Relaxed structures: SiC

Films of SiC with (10-10) faces were cut to different thicknesses. Each has the bulk's composition, and bare surfaces. The in-plane lattice was held at the bulk's, and all atoms relaxed.

The (10-10) surface of SiC (P63/mmc), 4.9 Å film, relaxed in PBEsol (GPAW):
8
Lattice="2.8593 0 0 0 4.7462 0 0 0 17.1203" pbc="T T F"
C 0 1.187 6.622
Si 1.43 0.054 7.337
Si 1.43 2.319 7.337
C 0 3.56 8.01
C 1.43 1.187 9.11
Si 0 2.427 9.783
Si 0 4.692 9.783
C 1.43 3.56 10.498

The (10-10) surface of SiC (P63/mmc), 7.4 Å film, relaxed in PBEsol (GPAW):
12
Lattice="2.8593 0 0 0 4.7462 0 0 0 19.5925" pbc="T T F"
C 0 1.187 6.603
Si 1.43 0.056 7.325
Si 1.43 2.317 7.325
C 0 3.56 8.061
C 1.43 1.187 9.05
Si 0 0 9.796
Si 0 2.373 9.796
C 1.43 3.56 10.542
C 0 1.187 11.531
Si 1.43 2.429 12.267
Si 1.43 4.69 12.267
C 0 3.56 12.989

The (10-10) surface of SiC (P63/mmc), 9.9 Å film, relaxed in PBEsol (GPAW):
16
Lattice="2.8593 0 0 0 4.7462 0 0 0 22.0647" pbc="T T F"
C 0 1.187 6.602
Si 1.43 0.058 7.324
Si 1.43 2.315 7.324
C 0 3.56 8.074
C 1.43 1.187 9.031
Si 0 0.005 9.79
Si 0 2.368 9.79
C 1.43 3.56 10.583
C 0 1.187 11.481
Si 1.43 2.378 12.274
Si 1.43 4.741 12.274
C 0 3.56 13.034
C 1.43 1.187 13.99
Si 0 2.431 14.741
Si 0 4.688 14.741
C 1.43 3.56 15.462

The (10-10) surface of SiC (P63/mmc), 12.4 Å film, relaxed in PBEsol (GPAW):
20
Lattice="2.8593 0 0 0 4.7462 0 0 0 24.5369" pbc="T T F"
C 0 1.187 6.61
Si 1.43 0.054 7.325
Si 1.43 2.319 7.325
C 0 3.56 8.077
C 1.43 1.187 9.025
Si 0 0.005 9.79
Si 0 2.368 9.79
C 1.43 3.56 10.589
C 0 1.187 11.463
Si 1.43 0 12.268
Si 1.43 2.373 12.268
C 0 3.56 13.074
C 1.43 1.187 13.948
Si 0 2.379 14.747
Si 0 4.741 14.747
C 1.43 3.56 15.512
C 0 1.187 16.46
Si 1.43 2.427 17.212
Si 1.43 4.692 17.212
C 0 3.56 17.927
